Relaxed structures: WMoCu2Al8

In WMoCu2Al8, one Al atom in 24 (next to 6 Al, 3 Cu and 3 W) was replaced by Zn, Ga or In. All runs used one cell of 36 atoms, in which the atoms and the lattice relaxed.

WMoCu2Al8 (P312), relaxed in r2SCAN+SOC:
{"group": "P312", "cell": {"a": 4.886, "c": 8.514}, "sites": [["Al", "1b", 0, 0, 0.5], ["Al", "1c", "1/3", "2/3", 0], ["Al", "6l", 0.3389, 0.007, 0.7496], ["Cu", "1a", 0, 0, 0], ["Cu", "1f", "2/3", "1/3", 0.5], ["Mo", "1d", "1/3", "2/3", 0.5], ["W", "1e", "2/3", "1/3", 0]]}

WMoCu2Al8 (P312), relaxed in HSE06:
{"group": "P312", "cell": {"a": 4.946, "c": 8.422}, "sites": [["Al", "1b", 0, 0, 0.5], ["Al", "1e", "2/3", "1/3", 0], ["Al", "6l", 0.0072, 0.3426, 0.2507], ["Cu", "1a", 0, 0, 0], ["Cu", "1d", "1/3", "2/3", 0.5], ["Mo", "1f", "2/3", "1/3", 0.5], ["W", "1c", "1/3", "2/3", 0]]}

WMoCu2Al8 (P312), relaxed in HSEsol:
{"group": "P312", "cell": {"a": 4.91, "c": 8.386}, "sites": [["Al", "1b", 0, 0, 0.5], ["Al", "1e", "2/3", "1/3", 0], ["Al", "6l", 0.0075, 0.3421, 0.2507], ["Cu", "1a", 0, 0, 0], ["Cu", "1d", "1/3", "2/3", 0.5], ["Mo", "1f", "2/3", "1/3", 0.5], ["W", "1c", "1/3", "2/3", 0]]}

Zn substituting for Al (next to 6 Al, 3 Cu and 3 W) in WMoCu2Al8 (P312), 1 in 24, relaxed in r2SCAN:
{"group": "R32", "cell": {"a": 8.467, "c": 25.494}, "sites": [["Al", "6c", 0, 0, 0.1668], ["Al", "9d", 0, 0.3341, 0], ["Al", "18f", 0.1069, 0.8825, 0.4169], ["Al", "18f", 0.1088, 0.5575, 0.75], ["Al", "18f", 0.1089, 0.5543, 0.4162], ["Cu", "9d", 0, 0.6665, 0], ["Cu", "9e", 0, 0.3171, 0.5], ["Mo", "3a", 0, 0, 0], ["Mo", "6c", 0, 0, 0.3338], ["W", "9e", 0, 0.6573, 0.5], ["Zn", "3b", 0, 0, 0.5]]}

Zn substituting for Al (next to 6 Al, 3 Cu and 3 W) in WMoCu2Al8 (P312), 1 in 24, relaxed in PBEsol:
{"group": "R32", "cell": {"a": 8.473, "c": 25.406}, "sites": [["Al", "6c", 0, 0, 0.3333], ["Al", "9e", 0, 0.3347, 0.5], ["Al", "18f", 0.1066, 0.883, 0.9171], ["Al", "18f", 0.1085, 0.884, 0.5832], ["Al", "18f", 0.1092, 0.5552, 0.9162], ["Cu", "9d", 0, 0.3192, 0], ["Cu", "9e", 0, 0.6662, 0.5], ["Mo", "3b", 0, 0, 0.5], ["Mo", "6c", 0, 0, 0.1662], ["W", "9d", 0, 0.658, 0], ["Zn", "3a", 0, 0, 0]]}

Zn substituting for Al (next to 6 Al, 3 Cu and 3 W) in WMoCu2Al8 (P312), 1 in 24, relaxed in r2SCAN+SOC:
{"group": "R32", "cell": {"a": 8.467, "c": 25.494}, "sites": [["Al", "6c", 0, 0, 0.3332], ["Al", "9e", 0, 0.3342, 0.5], ["Al", "18f", 0.107, 0.8828, 0.9169], ["Al", "18f", 0.1088, 0.5574, 0.2499], ["Al", "18f", 0.1089, 0.5544, 0.9162], ["Cu", "9d", 0, 0.3177, 0], ["Cu", "9e", 0, 0.6663, 0.5], ["Mo", "3b", 0, 0, 0.5], ["Mo", "6c", 0, 0, 0.1662], ["W", "9d", 0, 0.6576, 0], ["Zn", "3a", 0, 0, 0]]}

Zn substituting for Al (next to 6 Al, 3 Cu and 3 W) in WMoCu2Al8 (P312), 1 in 24, relaxed in HSE06:
{"group": "R32", "cell": {"a": 8.567, "c": 25.278}, "sites": [["Al", "6c", 0, 0, 0.3329], ["Al", "9e", 0, 0.3338, 0.5], ["Al", "18f", 0.1019, 0.8777, 0.9164], ["Al", "18f", 0.1069, 0.8846, 0.5832], ["Al", "18f", 0.1103, 0.5549, 0.9154], ["Cu", "9d", 0, 0.3087, 0], ["Cu", "9e", 0, 0.6669, 0.5], ["Mo", "3b", 0, 0, 0.5], ["Mo", "6c", 0, 0, 0.1657], ["W", "9d", 0, 0.6519, 0], ["Zn", "3a", 0, 0, 0]]}

Zn substituting for Al (next to 6 Al, 3 Cu and 3 W) in WMoCu2Al8 (P312), 1 in 24, relaxed in HSEsol:
{"group": "R32", "cell": {"a": 8.501, "c": 25.172}, "sites": [["Al", "6c", 0, 0, 0.3329], ["Al", "9e", 0, 0.334, 0.5], ["Al", "18f", 0.1027, 0.8785, 0.9165], ["Al", "18f", 0.1074, 0.8846, 0.5831], ["Al", "18f", 0.11, 0.555, 0.9154], ["Cu", "9d", 0, 0.3093, 0], ["Cu", "9e", 0, 0.6665, 0.5], ["Mo", "3b", 0, 0, 0.5], ["Mo", "6c", 0, 0, 0.1658], ["W", "9d", 0, 0.6525, 0], ["Zn", "3a", 0, 0, 0]]}

Ga substituting for Al (next to 6 Al, 3 Cu and 3 W) in WMoCu2Al8 (P312), 1 in 24, relaxed in r2SCAN:
{"group": "R32", "cell": {"a": 8.466, "c": 25.528}, "sites": [["Al", "6c", 0, 0, 0.3335], ["Al", "9e", 0, 0.3335, 0.5], ["Al", "18f", 0.1078, 0.5573, 0.2496], ["Al", "18f", 0.108, 0.8829, 0.25], ["Al", "18f", 0.1096, 0.5552, 0.5835], ["Cu", "9d", 0, 0.3428, 0], ["Cu", "9e", 0, 0.6653, 0.5], ["Ga", "3a", 0, 0, 0], ["Mo", "3b", 0, 0, 0.5], ["Mo", "6c", 0, 0, 0.1667], ["W", "9d", 0, 0.671, 0]]}

Ga substituting for Al (next to 6 Al, 3 Cu and 3 W) in WMoCu2Al8 (P312), 1 in 24, relaxed in PBEsol:
{"group": "R32", "cell": {"a": 8.473, "c": 25.439}, "sites": [["Al", "6c", 0, 0, 0.3335], ["Al", "9e", 0, 0.3336, 0.5], ["Al", "18f", 0.1073, 0.8824, 0.2499], ["Al", "18f", 0.1078, 0.5578, 0.2495], ["Al", "18f", 0.1099, 0.5557, 0.5835], ["Cu", "9d", 0, 0.3424, 0], ["Cu", "9e", 0, 0.6651, 0.5], ["Ga", "3a", 0, 0, 0], ["Mo", "3b", 0, 0, 0.5], ["Mo", "6c", 0, 0, 0.1667], ["W", "9d", 0, 0.6709, 0]]}

Ga substituting for Al (next to 6 Al, 3 Cu and 3 W) in WMoCu2Al8 (P312), 1 in 24, relaxed in r2SCAN+SOC:
{"group": "R32", "cell": {"a": 8.465, "c": 25.53}, "sites": [["Al", "6c", 0, 0, 0.3335], ["Al", "9e", 0, 0.3335, 0.5], ["Al", "18f", 0.1077, 0.5572, 0.2496], ["Al", "18f", 0.108, 0.883, 0.25], ["Al", "18f", 0.1096, 0.5553, 0.5835], ["Cu", "9d", 0, 0.3425, 0], ["Cu", "9e", 0, 0.6653, 0.5], ["Ga", "3a", 0, 0, 0], ["Mo", "3b", 0, 0, 0.5], ["Mo", "6c", 0, 0, 0.1667], ["W", "9d", 0, 0.6708, 0]]}

Ga substituting for Al (next to 6 Al, 3 Cu and 3 W) in WMoCu2Al8 (P312), 1 in 24, relaxed in HSE06:
{"group": "R32", "cell": {"a": 8.569, "c": 25.266}, "sites": [["Al", "6c", 0, 0, 0.1665], ["Al", "9d", 0, 0.3335, 0], ["Al", "18f", 0.1056, 0.8816, 0.7498], ["Al", "18f", 0.107, 0.8824, 0.0828], ["Al", "18f", 0.1093, 0.8865, 0.4166], ["Cu", "9d", 0, 0.6656, 0], ["Cu", "9e", 0, 0.3412, 0.5], ["Ga", "3b", 0, 0, 0.5], ["Mo", "3a", 0, 0, 0], ["Mo", "6c", 0, 0, 0.3332], ["W", "9e", 0, 0.6703, 0.5]]}

Ga substituting for Al (next to 6 Al, 3 Cu and 3 W) in WMoCu2Al8 (P312), 1 in 24, relaxed in HSEsol:
{"group": "R32", "cell": {"a": 8.504, "c": 25.156}, "sites": [["Al", "6c", 0, 0, 0.3336], ["Al", "9e", 0, 0.3338, 0.5], ["Al", "18f", 0.1058, 0.8815, 0.2498], ["Al", "18f", 0.1074, 0.8824, 0.5827], ["Al", "18f", 0.1098, 0.887, 0.9167], ["Cu", "9d", 0, 0.3413, 0], ["Cu", "9e", 0, 0.6654, 0.5], ["Ga", "3a", 0, 0, 0], ["Mo", "3b", 0, 0, 0.5], ["Mo", "6c", 0, 0, 0.1668], ["W", "9d", 0, 0.6706, 0]]}

In substituting for Al (next to 6 Al, 3 Cu and 3 W) in WMoCu2Al8 (P312), 1 in 24, relaxed in r2SCAN:
{"group": "R32", "cell": {"a": 8.521, "c": 25.549}, "sites": [["Al", "6c", 0, 0, 0.3331], ["Al", "9e", 0, 0.3287, 0.5], ["Al", "18f", 0.1013, 0.5584, 0.5807], ["Al", "18f", 0.1086, 0.5536, 0.9166], ["Al", "18f", 0.1089, 0.8851, 0.5837], ["Cu", "9d", 0, 0.33, 0], ["Cu", "9e", 0, 0.6714, 0.5], ["In", "3a", 0, 0, 0], ["Mo", "3b", 0, 0, 0.5], ["Mo", "6c", 0, 0, 0.167], ["W", "9d", 0, 0.6584, 0]]}

In substituting for Al (next to 6 Al, 3 Cu and 3 W) in WMoCu2Al8 (P312), 1 in 24, relaxed in PBEsol:
{"group": "R32", "cell": {"a": 8.526, "c": 25.459}, "sites": [["Al", "6c", 0, 0, 0.3332], ["Al", "9e", 0, 0.3289, 0.5], ["Al", "18f", 0.1021, 0.5588, 0.5808], ["Al", "18f", 0.1082, 0.8845, 0.5835], ["Al", "18f", 0.1088, 0.5545, 0.9165], ["Cu", "9d", 0, 0.3316, 0], ["Cu", "9e", 0, 0.6712, 0.5], ["In", "3a", 0, 0, 0], ["Mo", "3b", 0, 0, 0.5], ["Mo", "6c", 0, 0, 0.167], ["W", "9d", 0, 0.6593, 0]]}

In substituting for Al (next to 6 Al, 3 Cu and 3 W) in WMoCu2Al8 (P312), 1 in 24, relaxed in r2SCAN+SOC:
{"group": "R32", "cell": {"a": 8.521, "c": 25.551}, "sites": [["Al", "6c", 0, 0, 0.3331], ["Al", "9e", 0, 0.3287, 0.5], ["Al", "18f", 0.1014, 0.5586, 0.5807], ["Al", "18f", 0.1086, 0.5536, 0.9165], ["Al", "18f", 0.109, 0.8852, 0.5836], ["Cu", "9d", 0, 0.3301, 0], ["Cu", "9e", 0, 0.6715, 0.5], ["In", "3a", 0, 0, 0], ["Mo", "3b", 0, 0, 0.5], ["Mo", "6c", 0, 0, 0.167], ["W", "9d", 0, 0.6584, 0]]}

In substituting for Al (next to 6 Al, 3 Cu and 3 W) in WMoCu2Al8 (P312), 1 in 24, relaxed in HSE06:
{"group": "R32", "cell": {"a": 8.626, "c": 25.287}, "sites": [["Al", "6c", 0, 0, 0.3331], ["Al", "9e", 0, 0.3272, 0.5], ["Al", "18f", 0.1022, 0.5615, 0.5803], ["Al", "18f", 0.1054, 0.8834, 0.5835], ["Al", "18f", 0.1098, 0.5547, 0.9164], ["Cu", "9d", 0, 0.3265, 0], ["Cu", "9e", 0, 0.6737, 0.5], ["In", "3a", 0, 0, 0], ["Mo", "3b", 0, 0, 0.5], ["Mo", "6c", 0, 0, 0.1669], ["W", "9d", 0, 0.6572, 0]]}

In substituting for Al (next to 6 Al, 3 Cu and 3 W) in WMoCu2Al8 (P312), 1 in 24, relaxed in HSEsol:
{"group": "R32", "cell": {"a": 8.557, "c": 25.176}, "sites": [["Al", "6c", 0, 0, 0.3332], ["Al", "9e", 0, 0.3275, 0.5], ["Al", "18f", 0.1024, 0.561, 0.5804], ["Al", "18f", 0.1061, 0.8835, 0.5835], ["Al", "18f", 0.1094, 0.5546, 0.9164], ["Cu", "9d", 0, 0.3273, 0], ["Cu", "9e", 0, 0.6733, 0.5], ["In", "3a", 0, 0, 0], ["Mo", "3b", 0, 0, 0.5], ["Mo", "6c", 0, 0, 0.167], ["W", "9d", 0, 0.658, 0]]}
